Relaxed structures: Cs2MnS2

A uniaxial stress strained Cs2MnS2 along [001]. Positive strain is tensile. The atoms and the rest of the lattice relaxed, so that the only stress is the imposed one.

Cs2MnS2 (Ibam), spin-polarized, relaxed in PBE (Quantum ESPRESSO):
{"group": "Ibam", "cell": {"a": 7.45, "b": 13.989, "c": 6.526}, "sites": [["Cs", "8j", 0.1663, 0.3518, 0.5], ["Mn", "4a", 0, 0, 0.25], ["S", "8j", 0.1722, 0.0935, 0.5]]}

Cs2MnS2 (Ibam), -2% uniaxial strain along [001], spin-polarized, relaxed in PBE (Quantum ESPRESSO):
{"group": "Ibam", "cell": {"a": 7.531, "b": 14.014, "c": 6.395}, "sites": [["Cs", "8j", 0.166, 0.3519, 0.5], ["Mn", "4a", 0, 0, 0.25], ["S", "8j", 0.1728, 0.0939, 0.5]]}

Cs2MnS2 (Ibam), -1% uniaxial strain along [001], spin-polarized, relaxed in PBE (Quantum ESPRESSO):
{"group": "Ibam", "cell": {"a": 7.489, "b": 14.003, "c": 6.46}, "sites": [["Cs", "8j", 0.1663, 0.3519, 0.5], ["Mn", "4a", 0, 0, 0.25], ["S", "8j", 0.1726, 0.0937, 0.5]]}

Cs2MnS2 (Ibam), +1% uniaxial strain along [001], spin-polarized, relaxed in PBE (Quantum ESPRESSO):
{"group": "Ibam", "cell": {"a": 7.414, "b": 13.971, "c": 6.591}, "sites": [["Cs", "8j", 0.1662, 0.3517, 0.5], ["Mn", "4a", 0, 0, 0.25], ["S", "8j", 0.1719, 0.0933, 0.5]]}

Cs2MnS2 (Ibam), +2% uniaxial strain along [001], spin-polarized, relaxed in PBE (Quantum ESPRESSO):
{"group": "Ibam", "cell": {"a": 7.38, "b": 13.956, "c": 6.656}, "sites": [["Cs", "8j", 0.1661, 0.3516, 0.5], ["Mn", "4a", 0, 0, 0.25], ["S", "8j", 0.1714, 0.0931, 0.5]]}

Cs2MnS2 (Ibam), +2% uniaxial strain along [001], other dimensions held, spin-polarized, relaxed in PBE (Quantum ESPRESSO):
{"group": "Ibam", "cell": {"a": 7.45, "b": 13.989, "c": 6.656}, "sites": [["Cs", "8j", 0.1674, 0.352, 0.5], ["Mn", "4a", 0, 0, 0.25], ["S", "8j", 0.1705, 0.0929, 0.5]]}
